Relaxed structures: HgBa2CoO4

A uniaxial stress strained HgBa2CoO4 along [100]. Positive strain is tensile. Indices refer to the conventional cell of the ordered crystal (P4/mmm). The atoms and the rest of the lattice relaxed, so that the only stress is the imposed one.

HgBa2CoO4 (P4/mmm), -0.75% uniaxial strain along [100], spin-polarized, relaxed in PBEsol (VASP):
{"group": "Pmmm", "cell": {"a": 3.723, "b": 3.761, "c": 9.933}, "sites": [["Ba", "2t", 0.5, 0.5, 0.2961], ["Co", "1c", 0, 0, 0.5], ["Hg", "1a", 0, 0, 0], ["O", "1d", 0.5, 0, 0.5], ["O", "1g", 0, 0.5, 0.5], ["O", "2q", 0, 0, 0.2028]]}

HgBa2CoO4 (P4/mmm), +0.75% uniaxial strain along [100], spin-polarized, relaxed in PBEsol (VASP):
{"group": "Pmmm", "cell": {"a": 3.743, "b": 3.78, "c": 9.897}, "sites": [["Ba", "2t", 0.5, 0.5, 0.2966], ["Co", "1c", 0, 0, 0.5], ["Hg", "1a", 0, 0, 0], ["O", "1d", 0.5, 0, 0.5], ["O", "1g", 0, 0.5, 0.5], ["O", "2q", 0, 0, 0.2036]]}

HgBa2CoO4 (P4/mmm), +1.5% uniaxial strain along [100], spin-polarized, relaxed in PBEsol (VASP):
{"group": "Pmmm", "cell": {"a": 3.736, "b": 3.808, "c": 9.878}, "sites": [["Ba", "2t", 0.5, 0.5, 0.2968], ["Co", "1c", 0, 0, 0.5], ["Hg", "1a", 0, 0, 0], ["O", "1d", 0.5, 0, 0.5], ["O", "1g", 0, 0.5, 0.5], ["O", "2q", 0, 0, 0.204]]}

HgBa2CoO4 (P4/mmm), +1.5% uniaxial strain along [100], other dimensions held, spin-polarized, relaxed in PBEsol (VASP):
{"group": "Pmmm", "cell": {"a": 3.752, "b": 3.808, "c": 9.916}, "sites": [["Ba", "2t", 0.5, 0.5, 0.2976], ["Co", "1c", 0, 0, 0.5], ["Hg", "1a", 0, 0, 0], ["O", "1d", 0.5, 0, 0.5], ["O", "1g", 0, 0.5, 0.5], ["O", "2q", 0, 0, 0.2033]]}
